Computed properties of Sn5S4Te (C2/m)

This crystal was built from Pb5S4Te (C2/m; itself made from PbS by substitution) by replacing Pb by Sn.

How was it computed?
We optimised the atoms and lattice with plane-wave r2SCAN in our DFT code, keeping the symmetry. For comparison we relaxed it with the hybrid HSE06 (our DFT code), PBEsol (our DFT code) and the machine-learned potential PET-OMAD-S.

Computing times, on virtual CPUs of a shared AMD EPYC server
Method | k-points | One run
r2SCAN (our DFT code) | 7×7×7 | 3.1 min on 1 CPU
r2SCAN (GPAW) | 7×7×7 | not given
PBEsol (our DFT code) | 7×7×7 | 2.5 min on 1 CPU
r2SCAN+rVV10 (our DFT code) | 7×7×7 | 43 s on 2 CPUs
HSE06 (our DFT code) | 4×4×4 | 90 s on 2 CPUs
HSEsol (our DFT code) | 4×4×4 | 83 s on 2 CPUs
PET-OMAD-S | n/a | under 1 s on 1 CPU
One run is the wall time to compute the 10-atom cell from scratch, at fixed geometry with those k-points, plus any analysis of its bands, orbitals and charges, which differs between methods. Semilocal runs correct the energies, forces and stresses of HSE06 (our DFT code) and HSEsol (our DFT code) for a coarse k-mesh, and a single run's time leaves them out.

A machine-learned potential finds that this structure, once disturbed, distorts and gains at least 14 meV per atom. The formation energy's elemental references include the S8 molecule.

What does the calculation predict?
Property | r2SCAN | HSE06 | PBEsol | PET-OMAD-S
Formation energy (eV/atom) | −0.365 | −0.317 | −0.416 | −0.411
Volume per atom (Å³) | 26.19 | 26.12 | 25.03 | 25.00
Bulk modulus (GPa) | n/a | n/a | n/a | 52
Highest TO phonon at Γ (cm⁻¹) | n/a | n/a | 204 | 214

It has no band gap in r2SCAN. It has none in HSE06 or HSEsol either.

What is known of its stability?
The polar vibrations of monochalcogenides of Ge, Sn or Pb are sensitive to the pseudopotential, the basis and, with a narrow gap or none, the k-mesh. Under one functional, two programs can differ on them by tens of cm⁻¹, and even on whether the cell is stable, so a difference between methods needn't come from the functional. At 0 K, PBEsol finds it unstable, with imaginary vibration at the zone centre (down to 27i cm⁻¹).

Where are the atoms?
data_Sn5S4Te
_symmetry_space_group_name_H-M 'C2/m'
_symmetry_Int_Tables_number 12
_cell_length_a 13.818
_cell_length_b 4.184
_cell_length_c 10.369
_cell_angle_alpha 90
_cell_angle_beta 119.11
_cell_angle_gamma 90
loop_
_atom_site_label
_atom_site_fract_x
_atom_site_fract_y
_atom_site_fract_z
S1 0.5821 0 0.3819
S2 0.2025 0 0.7775
Te1 0 0 0
Sn1 0.3938 0 0.1222
Sn2 0.2043 0 0.3106
Sn3 0 0 0.5